Computed properties of MoV3O8 (P2/m)

This crystal was built from WV3O8 (P2/m; itself made from VO2 by substitution) by replacing W by Mo.

How was it computed?
The geometry is from PBEsol (VASP, 520 eV cutoff) under symmetry constraints. Single-point runs followed with r2SCAN+rVV10 (VASP). Values from the machine-learned potential PET-OMat-S follow a separate relaxation.

Computing times, on virtual CPUs of a shared Intel Xeon server
Method | k-points | One run
PBEsol (VASP) | 7×11×3 | 3.2 min on 8 CPUs
r2SCAN+rVV10 (VASP) | 7×11×3 | 5.2 min on 16 CPUs
HSE03 (VASP) | 4×6×2 | 54 min on 16 CPUs
PET-OMat-S | n/a | under 1 s on 1 CPU
One run is the wall time to compute the 12-atom cell from scratch, at fixed geometry with those k-points, plus any analysis of its bands, orbitals and charges, which differs between methods.

The density of states is a broadened average over interpolated bands, and can be 20% or more from the value at the Fermi level itself. Bulk MoV3O8 was computed with parallel spins. At its relaxed geometry under PBEsol, one antiparallel start ends about 50 meV per magnetic atom higher, and no other order was tried.

Where are the atoms?
data_MoV3O8
_symmetry_space_group_name_H-M 'P2/m'
_symmetry_Int_Tables_number 10
_cell_length_a 4.622
_cell_length_b 2.811
_cell_length_c 9.222
_cell_angle_alpha 90
_cell_angle_beta 90.58
_cell_angle_gamma 90
loop_
_atom_site_label
_atom_site_fract_x
_atom_site_fract_y
_atom_site_fract_z
O1 0.3054 0 0.6013
O2 0.1936 0.5 0.355
O3 0.2799 0 0.1073
O4 0.7905 0.5 0.1513
V1 0.0063 0 0.7394
V2 0.5 0.5 0.5
Mo1 0.5 0.5 0

What does the calculation predict?
Formation energy (eV/atom): PBEsol gives −2.354
Spin moment per atom (μB): PBEsol gives 0.32, r2SCAN+rVV10 gives 0.34
Volume per atom (Å³): PBEsol gives 9.98, PET-OMat-S gives 10.71
Bulk modulus (GPa): PET-OMat-S gives 212
Density of states within 0.4 eV of E_F (states/eV per atom): PBEsol gives 0.54, r2SCAN+rVV10 gives 0.39

It has no band gap in PBEsol, and the states at the Fermi level are mainly V d.

What is known of its stability?
At 0 K, PET-OMat-S finds no imaginary vibration in a supercell of 48 atoms.